Monoclinic Ba2SrCo3O6 from first principles

This crystal was modelled from BaCoO2 (P3121) by replacing 33.3% of the Ba by Sr in an ordered pattern.

Structure relaxed by LDA in our DFT code. Also run on that structure: r2SCAN (our DFT code) and PBE (VASP). Relaxed separately: the machine-learned potential PET-OMat-S.

Computing times, on virtual CPUs of a shared Intel Xeon (Granite Rapids) server
Method | k-points | One run
LDA (our DFT code) | 6×6×5 | 2.8 min on 2 CPUs
PBE (VASP) | 6×6×5 | not given
r2SCAN (our DFT code) | 6×6×5 | 5.4 min on 4 CPUs
HSE06 (our DFT code) | 4×4×3 | 8.4 min on 8 CPUs
PET-OMat-S | n/a | under 1 s on 1 CPU
One run is the wall time to compute the 12-atom cell from scratch, at fixed geometry with those k-points, plus any analysis of its bands, orbitals and charges, which differs between methods.

The density of states is a broadened average over interpolated bands, and can be 20% or more from the value at the Fermi level itself. LDA often misses the gap of magnetic compounds like this one. Bulk Ba2SrCo3O6 was computed with parallel spins. At its relaxed geometry under LDA, the lower of two antiparallel starts ends about 15 meV per magnetic atom higher, and no other order was tried.

The crystal is monoclinic (C2). Its primitive cell in extended XYZ format, in Å:
12
Lattice="5.5727 0 0 -2.7863 4.8277 0.033 0 0.0442 6.5381" pbc="T T T"
O -0.519 2.003 5.664
O 1.091 3.365 1.246
O -0.595 4.174 3.587
O 2.267 2.899 5.266
O 3.878 1.492 3.146
O 2.191 0.683 0.805
Co 3.433 0.015 2.179
Co 3.876 2.935 4.376
Co 1.09 1.923 0.016
Sr 3.644 0.037 5.448
Ba -1.819 3.181 1.084
Ba 0.967 1.676 3.308

Property | Method and value
Formation energy (eV/atom) | LDA gives −1.923
Spin moment per atom (μB) | LDA gives 0.74, r2SCAN gives 0.75, PBE gives 0.75
Volume per atom (Å³) | LDA gives 14.66, PET-OMat-S gives 16.84
Bulk modulus (GPa) | PET-OMat-S gives 82
Density of states within 0.4 eV of E_F (states/eV per atom) | LDA gives 0.66, r2SCAN gives 0.31, PBE gives 0.56

It has no band gap in LDA, and the states at the Fermi level are mainly Co d. In VASP, LDA gives a density of states within 0.4 eV of E_F of 0.73 states/eV per atom.

At 0 K, PET-OMat-S finds no imaginary vibration at the zone centre.